Sr4Mg2BiAsSb2 (Pm)

This crystal was built from Ba2HgAsSb (P21/m) by replacing 50% of the As by Bi in an ordered pattern, then replacing Hg by Mg, then replacing Ba by Sr.

Method
PBEsol: plane-wave DFT (our DFT code), gave the structure
HSE12s: hybrid DFT (VASP), at the PBEsol geometry
HLE17: meta-GGA DFT (VASP), at the PBEsol geometry

Computing times, on virtual CPUs of a shared AMD EPYC server
Method | k-points | One run
PBEsol (our DFT code) | 3×5×3 | 42 s on 1 CPU
HLE17 (VASP) | 3×5×3 | not given
HSE12s (VASP) | 2×3×2 | not given
One run is the wall time to compute the 10-atom cell from scratch, at fixed geometry with those k-points, plus any analysis of its bands, orbitals and charges, which differs between methods.

Spin-orbit coupling is left out of the properties listed below, though the crystal holds Bi and Sb. HSE12s is a refit of the screened hybrid HSE06, with more exact exchange of half the range. HLE17 is the meta-GGA TPSS with its exchange raised by a quarter and its correlation halved, for band gaps.

Structure
The crystal is monoclinic, Pm (No. 6), with a = 8.405 Å, b = 4.684 Å, c = 8.461 Å, β = 106.6°. Its sites are Bi 1b (0.771, 1/2, 0.725); As 1a (0.156, 0, 0.250); Sb 1b (0.636, 1/2, 0.232), 1a (0.304, 0, 0.782); Sr 1b (0.357, 1/2, 0.470), 1a (0.902, 0, 0.507), 1b (0.143, 1/2, 0.983), 1a (0.796, 0, 0.016); Mg 1b (0.505, 1/2, 0.878), 1a (0.430, 0, 0.156).

Stability
At 0 K, PBEsol finds no imaginary vibration at the zone centre.

Properties
Property | Method and value
Band gap (eV) | PBEsol gives 0.57, HSE12s gives 1.03, HLE17 gives 1.05
Formation energy (eV/atom) | PBEsol gives −0.861
Volume per atom (Å³) | PBEsol gives 31.93
Bulk modulus (GPa) | PBEsol gives 33
Harmonic-mean electron mass (m_e) | PBEsol gives 0.353, HLE17 gives 0.393
Harmonic-mean hole mass (m_e) | PBEsol gives 0.51, HLE17 gives 0.67
Shear modulus (GPa) | PBEsol gives 15

In PBEsol the gap is indirect; the valence edge is mainly Bi p. r2SCAN in the program VASP has no result, as its relaxation didn't settle in 14 steps. The hybrid HSE06 in our DFT code has no result, as its relaxation didn't settle in 14 steps.